Relaxed structures: VIrAl2

In VIrAl2, one Ir atom in 8 was replaced by Mn, Pd or Pt. All runs used one cell of 32 atoms, in which the atoms and the lattice relaxed.

VIrAl2 (Fm-3m), spin-polarized, relaxed in r2SCAN (VASP):
{"group": "Fm-3m", "cell": {"a": 6.071}, "sites": [["Al", "8c", 0.25, 0.25, 0.25], ["Ir", "4b", 0, 0, 0.5], ["V", "4a", 0, 0, 0]]}

Pd substituting for Ir in VIrAl2 (Fm-3m), 1 in 8, spin-polarized, relaxed in r2SCAN (VASP):
{"group": "Fm-3m", "cell": {"a": 12.154}, "sites": [["Al", "32f", 0.1247, 0.1247, 0.1247], ["Al", "32f", 0.1269, 0.1269, 0.3731], ["Ir", "4a", 0, 0, 0], ["Ir", "24d", 0, 0.25, 0.25], ["Pd", "4b", 0, 0, 0.5], ["V", "8c", 0.25, 0.25, 0.25], ["V", "24e", 0, 0, 0.2508]]}

Pd substituting for Ir in VIrAl2 (Fm-3m), 1 in 8, spin-polarized, relaxed in PBEsol (Quantum ESPRESSO):
{"group": "Fm-3m", "cell": {"a": 12.1}, "sites": [["Al", "32f", 0.1246, 0.1246, 0.1246], ["Al", "32f", 0.1265, 0.1265, 0.3735], ["Ir", "4a", 0, 0, 0], ["Ir", "24d", 0, 0.25, 0.25], ["Pd", "4b", 0, 0, 0.5], ["V", "8c", 0.25, 0.25, 0.25], ["V", "24e", 0, 0, 0.2507]]}

Pt substituting for Ir in VIrAl2 (Fm-3m), 1 in 8, spin-polarized, relaxed in r2SCAN (VASP):
{"group": "Fm-3m", "cell": {"a": 12.15}, "sites": [["Al", "32f", 0.1247, 0.1247, 0.1247], ["Al", "32f", 0.1266, 0.1266, 0.3734], ["Ir", "4a", 0, 0, 0], ["Ir", "24d", 0, 0.25, 0.25], ["Pt", "4b", 0, 0, 0.5], ["V", "8c", 0.25, 0.25, 0.25], ["V", "24e", 0, 0, 0.2509]]}

Pt substituting for Ir in VIrAl2 (Fm-3m), 1 in 8, spin-polarized, relaxed in PBEsol (Quantum ESPRESSO):
{"group": "Fm-3m", "cell": {"a": 12.097}, "sites": [["Al", "32f", 0.1246, 0.1246, 0.1246], ["Al", "32f", 0.1264, 0.1264, 0.3736], ["Ir", "4a", 0, 0, 0], ["Ir", "24d", 0, 0.25, 0.25], ["Pt", "4b", 0, 0, 0.5], ["V", "8c", 0.25, 0.25, 0.25], ["V", "24e", 0, 0, 0.2507]]}
